Monoclinic Al2Ga4SeS5 from first principles

Al2Ga4SeS5 was derived from In2Ga4SeS5 (Cm; itself made from GaS by substitution) by replacing In by Al.

Method
VASP relaxed the cell in HSE06+D3, with PBE PAW potentials (Al, S, Ga_d, Se), a 450 eV cutoff, Gaussian smearing of 0.02 eV, 25% exact exchange screened at 0.2 1/Å, and energies, forces and stresses corrected to twice the k-points along each axis by r2SCAN's change. A copy was also relaxed with r2SCAN+D3(BJ) (VASP).

Computing times, on virtual CPUs of a shared Intel Xeon server
Method | k-points | One run
HSE06+D3 (VASP) | 4×2×4 | 12 min on 16 CPUs
r2SCAN+D3(BJ) (VASP) | 7×3×7 | 3.6 min on 4 CPUs
rMS-RPBEl (VASP) | 7×3×7 | 5 min on 4 CPUs
r2SCAN+rVV10 (VASP) | 7×3×7 | 6.2 min on 6 CPUs
PBE0-1/3 (VASP) | 4×2×4 | 12 min on 16 CPUs
One run is the wall time to compute the 12-atom cell from scratch, at fixed geometry with those k-points, plus any analysis of its bands, orbitals and charges, which differs between methods. Semilocal runs correct the energies, forces and stresses of HSE06+D3 (VASP) for a coarse k-mesh, and a single run's time leaves them out.

The formation energy's elemental references include the S8 molecule. HSE06+D3 (VASP): In tests on layered crystals, this functional mostly had a layer's own lattice within 1%, but put the layers 2 to 3% too far apart. The HSE06+D3 k-mesh is coarse, which can put its gap about 0.1 eV off.

Structure
The crystal is monoclinic (Cm). Its primitive cell in extended XYZ format, in Å:
12
Lattice="-3.6132 0 0 0 -4.3423 -7.9277 1.8066 -5.2369 7.7892" pbc="T T T"
S 0 -8.256 2.029
S -1.807 -1.304 -2.096
S 0 -4.764 -3.183
S 0 -3.013 0.441
S -1.807 -6.481 -0.587
Ga -1.807 -8.487 0.58
Ga 0 -0.939 -0.653
Ga -1.807 -5.1 -4.639
Ga 0 -6.816 -2.056
Se -1.807 -4.939 2.968
Al 0 -4.581 4.523
Al -1.807 -2.793 1.843

Properties
Band gap (eV): HSE06+D3 gives 2.40, r2SCAN+D3(BJ) gives 1.79
Formation energy (eV/atom): r2SCAN+D3(BJ) gives −0.861
Volume per atom (Å³): HSE06+D3 gives 22.68, r2SCAN+D3(BJ) gives 22.12

In HSE06+D3 the valence edge is mainly S p. PBE0-1/3 typically makes a semiconductor's gap 1.1 eV too wide. The hybrid PBE0-1/3 in the program VASP disagrees on the band gap, giving 3.54 eV.

Stability
At 0 K, the machine-learned potential PET-MAD-S 1.6+D3(BJ) finds no imaginary vibration in a supercell of 24 atoms.